Relaxed structures: NbN

A uniaxial stress strained NbN along [1-100]. Positive strain is tensile. The atoms and the rest of the lattice relaxed, so that the only stress is the imposed one.

NbN (P63/mmc), -0.8% uniaxial strain along [1-100], relaxed in r2SCAN (VASP):
{"group": "Cmcm", "cell": {"a": 2.94, "b": 5.029, "c": 5.85}, "sites": [["N", "4c", 0, 0.3346, 0.75], ["Nb", "4a", 0, 0, 0]]}

NbN (P63/mmc), -0.8% uniaxial strain along [1-100], relaxed in PBEsol (VASP):
{"group": "Cmcm", "cell": {"a": 2.918, "b": 4.991, "c": 5.814}, "sites": [["N", "4c", 0, 0.3346, 0.75], ["Nb", "4a", 0, 0, 0]]}

NbN (P63/mmc), +0.8% uniaxial strain along [1-100], relaxed in r2SCAN (VASP):
{"group": "Cmcm", "cell": {"a": 2.912, "b": 5.11, "c": 5.842}, "sites": [["N", "4c", 0, 0.332, 0.25], ["Nb", "4a", 0, 0, 0]]}

NbN (P63/mmc), +0.8% uniaxial strain along [1-100], relaxed in PBEsol (VASP):
{"group": "Cmcm", "cell": {"a": 2.892, "b": 5.072, "c": 5.806}, "sites": [["N", "4c", 0, 0.3321, 0.25], ["Nb", "4a", 0, 0, 0]]}

NbN (P63/mmc), +1.6% uniaxial strain along [1-100], relaxed in r2SCAN (VASP):
{"group": "Cmcm", "cell": {"a": 2.902, "b": 5.151, "c": 5.835}, "sites": [["N", "4c", 0, 0.3307, 0.25], ["Nb", "4a", 0, 0, 0]]}

NbN (P63/mmc), +1.6% uniaxial strain along [1-100], relaxed in PBEsol (VASP):
{"group": "Cmcm", "cell": {"a": 2.882, "b": 5.112, "c": 5.799}, "sites": [["N", "4c", 0, 0.3308, 0.25], ["Nb", "4a", 0, 0, 0]]}

NbN (P63/mmc), +1.6% uniaxial strain along [1-100], other dimensions held, relaxed in r2SCAN (VASP):
{"group": "Cmcm", "cell": {"a": 2.927, "b": 5.151, "c": 5.844}, "sites": [["N", "4c", 0, 0.3317, 0.25], ["Nb", "4a", 0, 0, 0]]}

NbN (P63/mmc), +1.6% uniaxial strain along [1-100], other dimensions held, relaxed in PBEsol (VASP):
{"group": "Cmcm", "cell": {"a": 2.905, "b": 5.112, "c": 5.811}, "sites": [["N", "4c", 0, 0.3317, 0.25], ["Nb", "4a", 0, 0, 0]]}
